Relaxed structures: Al2PSb

Films of Al2PSb with (010) faces were cut to different thicknesses. Each has the bulk's composition, and bare surfaces. Indices refer to the conventional cell of the ordered crystal (Cm). The in-plane lattice was held at the bulk's, and all atoms relaxed.

The (010) surface of Al2PSb (Cm), 4.1 Å film, relaxed in PBE (VASP):
16
Lattice="7.1893 0 0 -2.3938 13.4821 0 0 0 15.0714" pbc="T T F"
Sb 3.436 2.272 5.942
Sb 0.969 5.86 5.957
P -1.438 9.22 6.606
P 3.439 12.432 6.6
Al 1.307 3.447 7.059
Al -1.092 6.989 7.248
Al 3.886 0.026 7.331
Al 5.077 3.571 7.547
Al 3.881 10.312 7.524
Al 2.689 6.767 7.74
Al 0.105 0.248 7.824
Al 0.11 10.188 8.013
P -0.241 2.479 8.465
P 4.636 5.691 8.472
Sb 2.239 9.013 9.129
Sb -0.228 12.601 9.114

The (010) surface of Al2PSb (Cm), 6.2 Å film, relaxed in PBE (VASP):
24
Lattice="7.1893 0 0 -2.3938 13.4821 0 0 0 17.1427" pbc="T T F"
Sb 3.729 2.604 6.138
Sb 1.08 5.913 6.123
P -1.357 9.222 6.417
P 3.77 12.658 6.434
Al 4.054 0.065 6.869
Al 1.298 3.396 6.945
Al 3.858 10.365 6.94
Al 5.948 6.95 6.98
P -0.157 2.42 8.571
Al 4.771 3.341 8.571
P 4.6 5.785 8.571
Al 2.243 6.415 8.571
Sb 2.147 9.112 8.571
Al -0.473 9.799 8.571
Sb -0.115 12.485 8.571
Al 4.562 13.452 8.571
Al 1.298 3.396 10.198
Al 5.948 6.95 10.163
Al 3.858 10.365 10.203
Al 4.054 0.065 10.274
P -1.357 9.222 10.726
P 3.77 12.658 10.709
Sb 3.729 2.604 11.004
Sb 1.08 5.913 11.02

The (010) surface of Al2PSb (Cm), 8.3 Å film, relaxed in PBE (VASP):
32
Lattice="7.1893 0 0 -2.3938 13.4821 0 0 0 19.2141" pbc="T T F"
Sb 3.673 2.593 6.076
Sb 1.11 5.879 6.07
P -1.293 9.241 6.45
P 3.728 12.682 6.451
Al 4.027 0.099 6.952
Al 3.946 10.416 7.033
Al 1.335 3.426 7.089
Al -1.099 6.998 7.103
Al 4.81 3.405 8.402
Al 2.429 6.517 8.357
Al 6.93 0.006 8.533
Al -0.321 9.876 8.508
P -0.177 2.43 8.636
P 4.722 5.832 8.635
Sb 2.278 9.178 8.63
Sb -0.132 12.537 8.631
Sb 3.475 2.437 10.584
Sb 1.065 5.796 10.583
P -1.374 9.172 10.578
P 3.526 12.573 10.579
Al 0.876 3.135 10.706
Al 5.733 6.747 10.681
Al 3.613 10.146 10.812
Al 1.232 13.258 10.858
Al 0.098 0.257 12.111
Al 0.138 10.167 12.125
Al 5.143 3.675 12.181
Al 2.83 6.84 12.262
P -0.097 2.5 12.764
P 4.925 5.941 12.763
Sb 2.476 9.334 13.138
Sb -0.087 12.62 13.144

The (010) surface of Al2PSb (Cm), 10.4 Å film, relaxed in PBE (VASP):
40
Lattice="7.1893 0 0 -2.3938 13.4821 0 0 0 21.2855" pbc="T T F"
Sb 3.713 2.626 6.095
Sb 1.104 5.891 6.094
P -1.265 9.262 6.5
P 3.8 12.717 6.487
Al 4.087 0.122 6.914
Al 3.968 10.441 7.013
Al 1.361 3.437 7.085
Al -1.105 7.014 7.117
Al 4.834 3.423 8.434
Al 2.393 6.514 8.404
Sb 2.264 9.179 8.533
Sb -0.086 12.538 8.539
Al 7 0.027 8.584
P -0.149 2.443 8.632
P 4.695 5.839 8.625
Al -0.318 9.879 8.584
Sb 3.578 2.525 10.643
Al 0.943 3.167 10.643
Sb 1.047 5.834 10.643
Al 5.676 6.743 10.643
P -1.379 9.165 10.643
Al 3.632 10.182 10.643
P 3.656 12.616 10.643
Al 1.375 13.336 10.643
Al 7 0.027 12.702
P -0.149 2.443 12.654
P 4.695 5.839 12.661
Al -0.318 9.879 12.702
Sb -0.086 12.538 12.746
Sb 2.264 9.179 12.752
Al 4.834 3.423 12.851
Al 2.393 6.514 12.881
Al 1.361 3.437 14.201
Al -1.105 7.014 14.168
Al 3.968 10.441 14.273
Al 4.087 0.122 14.371
P -1.265 9.262 14.785
P 3.8 12.717 14.798
Sb 3.713 2.626 15.191
Sb 1.104 5.891 15.192
